Relaxed structures: Si2GeSn

A uniaxial stress strained Si2GeSn along [1-100]. Positive strain is tensile. Indices refer to the conventional cell of the ordered crystal (R3m). On the cubic axes of the simpler crystal in which Ge and Sn aren't told apart, [1-100] is of the type <211>. The atoms and the rest of the lattice relaxed, so that the only stress is the imposed one.

Si2GeSn (R3m), relaxed in rVV10 (VASP):
{"group": "R3m", "cell": {"a": 4.166, "c": 20.433}, "sites": [["Ge", "3a", 0, 0, 0.2498], ["Si", "3a", 0, 0, 0.13], ["Si", "3a", 0, 0, 0.6204], ["Sn", "3a", 0, 0, 0.7499]]}

Si2GeSn (R3m), relaxed in rSCAN (VASP):
{"group": "R3m", "cell": {"a": 4.097, "c": 20.13}, "sites": [["Ge", "3a", 0, 0, 0.2497], ["Si", "3a", 0, 0, 0.1302], ["Si", "3a", 0, 0, 0.6203], ["Sn", "3a", 0, 0, 0.7498]]}

Si2GeSn (R3m), relaxed in LDA (SIESTA):
{"group": "R3m", "cell": {"a": 4.073, "c": 19.983}, "sites": [["Ge", "3a", 0, 0, 0.2499], ["Si", "3a", 0, 0, 0.1299], ["Si", "3a", 0, 0, 0.6204], ["Sn", "3a", 0, 0, 0.7497]]}

Si2GeSn (R3m), +0.8% uniaxial strain along [1-100], relaxed in r2SCAN (VASP):
{"group": "Cm", "cell": {"a": 7.139, "b": 4.081, "c": 7.103, "beta": 109.71}, "sites": [["Ge", "2a", 0.25, 0.5, 0.2508], ["Si", "2a", 0.3705, 0.5, 0.6101], ["Si", "2a", 0.3798, 0, 0.1391], ["Sn", "2a", 0.2497, 0, 0.7501]]}

Si2GeSn (R3m), +0.8% uniaxial strain along [1-100], relaxed in PBEsol (GPAW):
{"group": "Cm", "cell": {"a": 7.134, "b": 4.076, "c": 7.092, "beta": 109.73}, "sites": [["Ge", "2a", 0.2496, 0.5, 0.25], ["Si", "2a", 0.3708, 0.5, 0.6105], ["Si", "2a", 0.3799, 0, 0.1389], ["Sn", "2a", 0.2497, 0, 0.7506]]}

Si2GeSn (R3m), +0.8% uniaxial strain along [1-100], relaxed in rSCAN (VASP):
{"group": "Cm", "cell": {"a": 7.153, "b": 4.089, "c": 7.119, "beta": 109.7}, "sites": [["Ge", "2a", 0.25, 0, 0.7492], ["Si", "2a", 0.1201, 0.5, 0.8607], ["Si", "2a", 0.1296, 0, 0.3902], ["Sn", "2a", 0.2503, 0.5, 0.2499]]}

Si2GeSn (R3m), +1.6% uniaxial strain along [1-100], relaxed in r2SCAN (VASP):
{"group": "Cm", "cell": {"a": 7.195, "b": 4.073, "c": 7.106, "beta": 109.98}, "sites": [["Ge", "2a", 0.2496, 0.5, 0.2505], ["Si", "2a", 0.3711, 0.5, 0.6104], ["Si", "2a", 0.3801, 0, 0.1393], ["Sn", "2a", 0.2492, 0, 0.7498]]}

Si2GeSn (R3m), +1.6% uniaxial strain along [1-100], relaxed in PBEsol (GPAW):
{"group": "Cm", "cell": {"a": 7.19, "b": 4.068, "c": 7.096, "beta": 110.02}, "sites": [["Ge", "2a", 0.2508, 0, 0.7502], ["Si", "2a", 0.1199, 0.5, 0.8609], ["Si", "2a", 0.1286, 0, 0.3891], ["Sn", "2a", 0.2508, 0.5, 0.2499]]}

Si2GeSn (R3m), +1.6% uniaxial strain along [1-100], relaxed in rSCAN (VASP):
{"group": "Cm", "cell": {"a": 7.21, "b": 4.082, "c": 7.122, "beta": 109.98}, "sites": [["Ge", "2a", 0.2496, 0.5, 0.2506], ["Si", "2a", 0.3711, 0.5, 0.6101], ["Si", "2a", 0.3802, 0, 0.1395], ["Sn", "2a", 0.2491, 0, 0.7498]]}

Si2GeSn (R3m), +2.4% uniaxial strain along [1-100], relaxed in r2SCAN (VASP):
{"group": "Cm", "cell": {"a": 7.252, "b": 4.066, "c": 7.11, "beta": 110.25}, "sites": [["Ge", "2a", 0.2507, 0, 0.7497], ["Si", "2a", 0.1197, 0.5, 0.8605], ["Si", "2a", 0.1283, 0, 0.3893], ["Sn", "2a", 0.2514, 0.5, 0.2505]]}

Si2GeSn (R3m), +2.4% uniaxial strain along [1-100], relaxed in PBEsol (GPAW):
{"group": "Cm", "cell": {"a": 7.247, "b": 4.059, "c": 7.098, "beta": 110.3}, "sites": [["Ge", "2a", 0.2488, 0.5, 0.2495], ["Si", "2a", 0.3721, 0.5, 0.6111], ["Si", "2a", 0.3805, 0, 0.1395], ["Sn", "2a", 0.2486, 0, 0.7499]]}

Si2GeSn (R3m), +2.4% uniaxial strain along [1-100], relaxed in rVV10 (VASP):
{"group": "Cm", "cell": {"a": 7.39, "b": 4.141, "c": 7.234, "beta": 110.34}, "sites": [["Ge", "2a", 0.2492, 0.5, 0.2498], ["Si", "2a", 0.3719, 0.5, 0.6111], ["Si", "2a", 0.3805, 0, 0.1397], ["Sn", "2a", 0.2485, 0, 0.7494]]}

Si2GeSn (R3m), +2.4% uniaxial strain along [1-100], relaxed in rSCAN (VASP):
{"group": "Cm", "cell": {"a": 7.267, "b": 4.074, "c": 7.125, "beta": 110.25}, "sites": [["Ge", "2a", 0.2506, 0, 0.7496], ["Si", "2a", 0.1196, 0.5, 0.8603], ["Si", "2a", 0.1284, 0, 0.3895], ["Sn", "2a", 0.2514, 0.5, 0.2506]]}

Si2GeSn (R3m), +2.4% uniaxial strain along [1-100], relaxed in LDA (SIESTA):
{"group": "Cm", "cell": {"a": 7.225, "b": 4.047, "c": 7.075, "beta": 110.31}, "sites": [["Ge", "2a", 0.2512, 0, 0.7506], ["Si", "2a", 0.1195, 0.5, 0.8605], ["Si", "2a", 0.128, 0, 0.3888], ["Sn", "2a", 0.2513, 0.5, 0.2502]]}

Si2GeSn (R3m), +2.4% uniaxial strain along [1-100], other dimensions held, relaxed in r2SCAN (VASP):
{"group": "Cm", "cell": {"a": 7.252, "b": 4.089, "c": 7.118, "beta": 109.85}, "sites": [["Ge", "2a", 0.2504, 0, 0.7494], ["Si", "2a", 0.1196, 0.5, 0.8607], ["Si", "2a", 0.1285, 0, 0.3893], ["Sn", "2a", 0.2515, 0.5, 0.2506]]}

Si2GeSn (R3m), +2.4% uniaxial strain along [1-100], other dimensions held, relaxed in PBEsol (GPAW):
{"group": "Cm", "cell": {"a": 7.247, "b": 4.086, "c": 7.108, "beta": 109.87}, "sites": [["Ge", "2a", 0.2492, 0.5, 0.2498], ["Si", "2a", 0.3718, 0.5, 0.6112], ["Si", "2a", 0.3805, 0, 0.1393], ["Sn", "2a", 0.2485, 0, 0.7498]]}

Si2GeSn (R3m), +2.4% uniaxial strain along [1-100], other dimensions held, relaxed in rSCAN (VASP):
{"group": "Cm", "cell": {"a": 7.267, "b": 4.097, "c": 7.134, "beta": 109.85}, "sites": [["Ge", "2a", 0.2503, 0, 0.7493], ["Si", "2a", 0.1195, 0.5, 0.8605], ["Si", "2a", 0.1286, 0, 0.3895], ["Sn", "2a", 0.2515, 0.5, 0.2507]]}
